Relaxed structures: Ti3WCN

One point defect at a time was put into Ti3WCN: C interstitial; H interstitial. The perfect cell has 30 atoms. Its lattice was held, and the atoms relaxed.

A neutral C interstitial in Ti3WCN (Imm2), 30-atom cell, relaxed in PBE:
31
Lattice="-2.1421 -6.2162 -4.3537 2.1421 6.2162 -4.3537 6.4263 -2.0721 4.3537" pbc="T T T"
C 0.007 -0.013 -8.691
N 2.162 -0.007 -6.553
W 2.176 -0.016 -4.506
W 2.164 4.143 -4.502
C 2.142 -2.072 -4.341
C 2.147 2.063 -4.35
Ti 4.28 -2.126 -4.215
Ti 0.004 -2.018 -4.215
Ti 4.269 2.095 -4.221
Ti 2.163 -6.197 -2.259
Ti 2.142 -2.072 -2.251
Ti 6.428 -2.054 -2.264
Ti 2.121 2.053 -2.259
Ti 6.424 2.054 -2.264
N 0.01 -2.054 -2.198
N 4.274 -2.091 -2.198
C 6.426 0 -2.187
N 4.264 2.079 -2.199
Ti 4.293 -4.164 -2.059
Ti -0.066 -4.142 -2.081
Ti 4.351 -0.002 -2.081
Ti 4.284 4.144 -2.077
W 4.25 2.088 -0.152
W 4.284 -6.216 -0.068
W 4.262 -2.071 -0.149
C 4.278 -4.131 0.017
C 4.279 0.009 0.004
Ti 2.157 -0.023 0.133
Ti 6.426 0 0.064
N 6.426 0 2.15
Ti 6.418 -2.052 2.295

A neutral H interstitial in Ti3WCN (Imm2), 30-atom cell, relaxed in PBE:
31
Lattice="-2.1421 -6.2162 -4.3537 2.1421 6.2162 -4.3537 6.4263 -2.0721 4.3537" pbc="T T T"
C -0.001 -0.005 -8.688
Ti 0.001 -0.015 -6.601
N 2.145 -0.002 -6.555
W 2.148 -0.002 -4.51
W 2.142 4.142 -4.508
C 2.142 -2.072 -4.336
C 2.144 2.07 -4.336
Ti 0.003 -2.064 -4.216
Ti 4.281 -2.081 -4.216
Ti 4.284 2.074 -4.216
Ti 2.141 -6.211 -2.25
Ti 2.142 -2.072 -2.25
H 6.426 0 -2.262
Ti 2.143 2.067 -2.25
N 0.002 -2.069 -2.199
N 4.282 -2.076 -2.199
N 4.282 2.074 -2.201
Ti 6.426 2.087 -2.247
Ti 0.017 -4.143 -2.073
Ti 4.289 -4.143 -2.067
Ti 4.267 -0.001 -2.073
Ti 4.284 4.144 -2.073
W 4.284 -6.216 -0.158
W 4.284 -2.069 -0.154
W 4.278 2.074 -0.157
C 4.285 -4.139 0.02
C 4.283 0.002 0.017
Ti 2.143 -0.002 0.138
Ti 6.426 0 0.146
N 6.426 0 2.159
Ti 6.422 -2.073 2.286
